Relaxed structures: IrCo

In IrCo, a fraction x of the Ir atoms was replaced by Ni. Every composition used one cell of 8 atoms with 4 of these sites, and the atoms and the lattice relaxed.

IrCo (Fddd), spin-polarized, relaxed in r2SCAN:
{"group": "Fddd", "origin": 2, "cell": {"a": 5.231, "b": 5.232, "c": 7.381}, "sites": [["Co", "8a", 0.125, 0.125, 0.125], ["Ir", "8b", 0.125, 0.125, 0.625]]}

IrCo (started in Fddd), spin-polarized, relaxed in PBEsol (doubtful: it relaxed to a cell whose proportions differ from the given one's by over 8%):
{"group": "I4_1/amd", "origin": 2, "cell": {"a": 3.619, "c": 7.416}, "sites": [["Co", "4b", 0, 0.25, 0.375], ["Ir", "4a", 0, 0.25, 0.875]]}

IrCo (Fddd), spin-polarized, relaxed in r2SCAN+rVV10:
{"group": "Fddd", "origin": 2, "cell": {"a": 5.204, "b": 5.205, "c": 7.374}, "sites": [["Co", "8b", 0.125, 0.125, 0.625], ["Ir", "8a", 0.125, 0.125, 0.125]]}

IrCo (Fddd), spin-polarized, relaxed in HSE06:
{"group": "Fddd", "origin": 2, "cell": {"a": 5.283, "b": 5.294, "c": 7.604}, "sites": [["Co", "8a", 0.125, 0.125, 0.125], ["Ir", "8b", 0.125, 0.125, 0.625]]}

IrCo (Fddd), spin-polarized, relaxed in HISS:
{"group": "Fddd", "origin": 2, "cell": {"a": 5.289, "b": 5.293, "c": 7.637}, "sites": [["Co", "8a", 0.125, 0.125, 0.125], ["Ir", "8b", 0.125, 0.125, 0.625]]}

NiIr3Co4 (C222), spin-polarized, relaxed in r2SCAN+rVV10:
{"group": "C222", "cell": {"a": 5.179, "b": 7.294, "c": 5.152}, "sites": [["Co", "2b", 0, 0.5, 0], ["Co", "2d", 0, 0, 0.5], ["Co", "4k", 0.25, 0.25, 0.7573], ["Ir", "2c", 0, 0.5, 0.5], ["Ir", "4k", 0.25, 0.25, 0.2462], ["Ni", "2a", 0, 0, 0]]}

NiIr3Co4 (C222), spin-polarized, relaxed in HISS:
{"group": "C222", "cell": {"a": 5.278, "b": 7.509, "c": 5.225}, "sites": [["Co", "2b", 0, 0.5, 0], ["Co", "2d", 0, 0, 0.5], ["Co", "4k", 0.25, 0.25, 0.7691], ["Ir", "2c", 0, 0.5, 0.5], ["Ir", "4k", 0.25, 0.25, 0.2626], ["Ni", "2a", 0, 0, 0]]}

NiIrCo2 (F222), spin-polarized, relaxed in r2SCAN:
{"group": "F222", "cell": {"a": 5.148, "b": 5.15, "c": 7.141}, "sites": [["Co", "4b", 0, 0, 0.5], ["Co", "4d", 0.25, 0.25, 0.75], ["Ir", "4a", 0, 0, 0], ["Ni", "4c", 0.25, 0.25, 0.25]]}

NiIrCo2 (F222), spin-polarized, relaxed in PBEsol (doubtful: it relaxed to a cell whose proportions differ from the given one's by over 8%):
{"group": "F222", "cell": {"a": 5.053, "b": 5.059, "c": 7.128}, "sites": [["Co", "4b", 0, 0, 0.5], ["Co", "4d", 0.25, 0.25, 0.75], ["Ir", "4a", 0, 0, 0], ["Ni", "4c", 0.25, 0.25, 0.25]]}

NiIrCo2 (F222), spin-polarized, relaxed in r2SCAN+rVV10:
{"group": "F222", "cell": {"a": 5.13, "b": 5.133, "c": 7.116}, "sites": [["Co", "4b", 0, 0, 0.5], ["Co", "4d", 0.25, 0.25, 0.75], ["Ir", "4a", 0, 0, 0], ["Ni", "4c", 0.25, 0.25, 0.25]]}

NiIrCo2 (F222), spin-polarized, relaxed in HSE06:
{"group": "F222", "cell": {"a": 5.196, "b": 5.198, "c": 7.207}, "sites": [["Co", "4b", 0, 0, 0.5], ["Co", "4d", 0.25, 0.25, 0.75], ["Ir", "4a", 0, 0, 0], ["Ni", "4c", 0.25, 0.25, 0.25]]}

Ni3IrCo4 (C222), spin-polarized, relaxed in PBEsol (doubtful: it relaxed to a cell whose proportions differ from the given one's by over 8%):
{"group": "C222", "cell": {"a": 5.017, "b": 6.997, "c": 4.989}, "sites": [["Co", "2b", 0, 0.5, 0], ["Co", "2d", 0, 0, 0.5], ["Co", "4k", 0.25, 0.25, 0.2456], ["Ir", "2c", 0, 0.5, 0.5], ["Ni", "2a", 0, 0, 0], ["Ni", "4k", 0.25, 0.25, 0.7565]]}

Ni3IrCo4 (C222), spin-polarized, relaxed in r2SCAN+rVV10:
{"group": "C222", "cell": {"a": 5.079, "b": 6.91, "c": 5.078}, "sites": [["Co", "2b", 0, 0.5, 0], ["Co", "2d", 0, 0, 0.5], ["Co", "4k", 0.25, 0.25, 0.243], ["Ir", "2c", 0, 0.5, 0.5], ["Ni", "2a", 0, 0, 0], ["Ni", "4k", 0.25, 0.25, 0.7574]]}

NiCo (Fddd), spin-polarized, relaxed in r2SCAN:
{"group": "Fddd", "origin": 2, "cell": {"a": 5.025, "b": 5.027, "c": 6.727}, "sites": [["Co", "8b", 0.125, 0.125, 0.625], ["Ni", "8a", 0.125, 0.125, 0.125]]}

NiCo (Fddd), spin-polarized, relaxed in PBEsol (doubtful: it relaxed to a cell whose proportions differ from the given one's by over 8%):
{"group": "Fddd", "origin": 2, "cell": {"a": 4.938, "b": 4.944, "c": 6.816}, "sites": [["Co", "8a", 0.125, 0.125, 0.125], ["Ni", "8b", 0.125, 0.125, 0.625]]}

NiCo (Fddd), spin-polarized, relaxed in r2SCAN+rVV10:
{"group": "Fddd", "origin": 2, "cell": {"a": 5.007, "b": 5.008, "c": 6.709}, "sites": [["Co", "8b", 0.125, 0.125, 0.625], ["Ni", "8a", 0.125, 0.125, 0.125]]}
